Relaxed structures: RbAuO

Films of RbAuO with (110) faces were cut to different thicknesses. Each has the bulk's composition, and bare surfaces. Indices refer to the conventional cell of the ordered crystal (I4/mmm). The in-plane lattice was held at the bulk's, and all atoms relaxed.

The (110) surface of RbAuO (I4/mmm), 7.0 Å film, relaxed in PBEsol (Quantum ESPRESSO):
12
Lattice="5.8003 0 0 -2.9001 6.9815 0 0 0 17.2629" pbc="T T F"
Rb 0 2.225 6.439
Rb 2.9 4.757 6.439
Au 2.9 0 6.532
O 2.9 2.021 6.603
O 0 4.961 6.603
Au 2.9 2.08 8.631
Au 0 4.902 8.631
Au 2.9 0 10.73
O 2.9 2.021 10.66
O 0 4.961 10.66
Rb 0 2.225 10.824
Rb 2.9 4.757 10.824

The (110) surface of RbAuO (I4/mmm), 14.0 Å film, relaxed in PBEsol (Quantum ESPRESSO):
24
Lattice="5.8003 0 0 -2.9001 6.9815 0 0 0 24.2435" pbc="T T F"
Rb 0 2.223 6.44
Rb 2.9 4.758 6.44
Au 2.9 0 6.53
O 2.9 2.021 6.601
O 0 4.961 6.601
Au 2.9 2.083 8.627
Au 0 4.899 8.627
Au 2.9 0 10.717
O 2.9 2.025 10.654
O 0 4.957 10.654
Rb 0 2.134 10.763
Rb 2.9 4.847 10.763
Au 0 0 13.526
Rb 2.9 2.134 13.48
Rb 0 4.847 13.48
O 0 2.025 13.589
O 2.9 4.957 13.589
Au 0 2.083 15.617
Au 2.9 4.899 15.617
O 0 2.021 17.642
O 2.9 4.961 17.642
Au 0 0 17.713
Rb 2.9 2.223 17.804
Rb 0 4.758 17.804

The (110) surface of RbAuO (I4/mmm), 20.9 Å film, relaxed in PBEsol (Quantum ESPRESSO):
36
Lattice="5.8003 0 0 -2.9001 6.9815 0 0 0 31.2241" pbc="T T F"
Rb 0 2.224 6.435
Rb 2.9 4.758 6.435
Au 2.9 0 6.53
O 2.9 2.021 6.6
O 0 4.961 6.6
Au 2.9 2.083 8.626
Au 0 4.898 8.626
Au 2.9 0 10.716
O 2.9 2.024 10.653
O 0 4.957 10.653
Rb 0 2.134 10.76
Rb 2.9 4.847 10.76
Au 0 0 13.526
Rb 2.9 2.128 13.481
Rb 0 4.854 13.481
O 0 2.025 13.588
O 2.9 4.957 13.588
Au 0 2.087 15.612
Au 2.9 4.894 15.612
O 0 2.025 17.637
O 2.9 4.957 17.637
Au 0 0 17.699
Rb 2.9 2.128 17.743
Rb 0 4.854 17.743
Au 2.9 0 20.508
Rb 0 2.134 20.464
Rb 2.9 4.847 20.464
O 2.9 2.024 20.571
O 0 4.957 20.571
Au 2.9 2.083 22.598
Au 0 4.898 22.598
O 2.9 2.021 24.624
O 0 4.961 24.624
Au 2.9 0 24.694
Rb 0 2.224 24.789
Rb 2.9 4.758 24.789
